Crystal record: Al5N2P3 (Imm2)

This crystal was derived from In5N2P3 (Imm2; itself made from InP by substitution) by replacing In by Al.

PBEsol: plane-wave DFT (VASP), gave the structure
MACE-MPA-0: machine-learned potential, relaxed for itself

Computing times, on virtual CPUs of a shared server
Method | k-points | One run
PBEsol (VASP) | 9×9×9 | 3.9 min on 2 CPUs
MACE-MPA-0 | n/a | under 1 s on 1 CPU
One run is the wall time to compute the 10-atom cell from scratch, at fixed geometry with those k-points, plus any analysis of its bands, orbitals and charges, which differs between methods.

The formation energy's elemental references include orthorhombic P.

The crystal is orthorhombic (Imm2). Its primitive cell in POSCAR format:
Al5N2P3
1.0
3.5117 0 0
0 0 4.8352
-1.7558 -9.1955 2.4176
N P Al
2 3 5
Direct
0.7109 0.049 0.4219
0.2891 0.4709 0.5781
0.5 0.2584 0
0.1152 0.6422 0.2305
0.8848 0.8726 0.7695
0.2171 0.836 0.4342
0.7829 0.2702 0.5658
0.381 0.5679 0.762
0 0.953 0
0.619 0.3298 0.238

Method | Formation energy (eV/atom) | Volume per atom (Å³) | Bulk modulus (GPa)
PBEsol | −0.740 | 15.61 | n/a
MACE-MPA-0 | −0.771 | 15.84 | 106

It has no band gap in PBEsol.

At 0 K, MACE-MPA-0 finds no imaginary vibration in a supercell of 80 atoms.